Trigonal SrNiH6 from first principles

The starting structure is a calculated one from the Alexandria database (agm005808507).

We optimised the atoms and lattice with plane-wave HSE06 in VASP, keeping the symmetry. We then ran RPA@r2SCAN (VASP) on the result. For comparison we relaxed it with r2SCAN (VASP).

Computing times, on virtual CPUs of a shared Intel Xeon server
Method | k-points | One run
HSE06 (VASP) | 3×3×3 | 2.3 min on 1 CPU
r2SCAN (VASP) | 6×6×6 | 2.1 min on 1 CPU
r2SCAN+rVV10 (VASP) | 6×6×6 | 5.2 min on 1 CPU
rMS-RPBEl (VASP) | 6×6×6 | 2 min on 1 CPU
DSH (VASP) | 4×4×4 | 4.1 min on 2 CPUs
RPA@r2SCAN (VASP) | n/a | 22 min on 8 CPUs
HSE06+BSE (VASP) | 7×7×7 | 13 min on 16 CPUs
One run is the wall time to compute the 8-atom cell from scratch, at fixed geometry with those k-points, plus any analysis of its bands, orbitals and charges, which differs between methods. One run of DSH (VASP) leaves out the run for its permittivity. Semilocal runs correct the energies, forces and stresses of HSE06 (VASP) for a coarse k-mesh, and a single run's time leaves them out. The time of a method with +BSE in its name includes its semilocal bands and screening, but not the run whose gap it borrows. The RPA's time for a cell covers about twenty starts of its program, on the primitive cell and several k-meshes, which count as one run.

The properties listed below are for a state with no moment on Ni. The RPA's numerical error is about 5 meV per atom in a crystal with a clear gap and 15 in one without, or at times three times that, so it doesn't resolve smaller differences. Its formation energies count from magnetic elements whose own energies can be 0.1 to 0.2 eV per atom off. Optical values are for the mean permittivity over polarisations, from direct transitions, broadened by 0.1 eV or more, and lack excitons, local fields and phonons. They have a k-mesh of their own (16×16×16), which can leave them a few per cent off. For HSE06 they come from its own bands, often on a coarser mesh. The onset of absorption is not the band gap. In tests on known crystals, it was typically 23% too low in PBEsol and 8% too low in r2SCAN, but 9% too high with the hybrid HSE06. In tests on transparent crystals, the index at 589 nm was typically 11% too high in PBEsol and 6% too high in r2SCAN, and 3 or 4% off with the hybrid HSE06. The HSE06 k-mesh is coarse, which can put its gap about 0.05 eV off.

Property | HSE06 | r2SCAN | RPA@r2SCAN
Band gap (eV) | 3.02 | 2.41 | n/a
Formation energy (eV/atom) | −0.297 | −0.316 | −0.220
Volume per atom (Å³) | 9.41 | 9.36 | n/a
Onset of strong absorption (10 per μm), in eV | 3.71 | 2.99 | n/a
Reflectance at 589 nm (%) | 14.3 | 18.0 | n/a
Refractive index at 589 nm | 2.22 | 2.47 | n/a

In HSE06 the gap is indirect; the valence edge is mainly H s and Ni p. In GPAW, PBEsol gives a reflectance at 589 nm of 25.5% (while in VASP it gives 28.1%). PBEsol in the program VASP disagrees on the reflectance at 589 nm, giving 28.1%. Local-orbital LDA in the program SIESTA disagrees on the volume per atom, giving 8.53 Å³. Excitons were added by the Bethe-Salpeter equation (HSE06+BSE, in VASP), on r2SCAN bands moved rigidly to the gap of HSE06. In tests, such excitons' binding energies lay 10 to 90% above those of published calculations. The ions are held still. In a polar crystal their screening weakens the real binding, at times severalfold if it is well under 1 eV. The equation's k-mesh and limited bands can put its refractive index 5% off, or 10% near the absorption edge. HSE06's gap is often 1 to 3 eV too narrow in a wide-gap crystal, and about 1 eV in a thin film, which puts the excitons too low by as much, and an index up to 15% too high. In HSE06+BSE, the lowest direct exciton's binding energy is 0.86 eV, the onset of strong absorption is 2.95 eV and the mean refractive index at 589 nm is 2.61. The binding energy counts from the smallest direct gap, and that exciton is dark or weak.

At 0 K, PBEsol in the program VASP finds no imaginary vibration at the zone centre.

Trigonal, R-3m (No. 166, hexagonal axes), with a = 4.700 Å, c = 11.802 Å
H 18h (0.0305, 0.5153, 0.0969)
Ni 3b (0, 0, 1/2)
Sr 3a (0, 0, 0)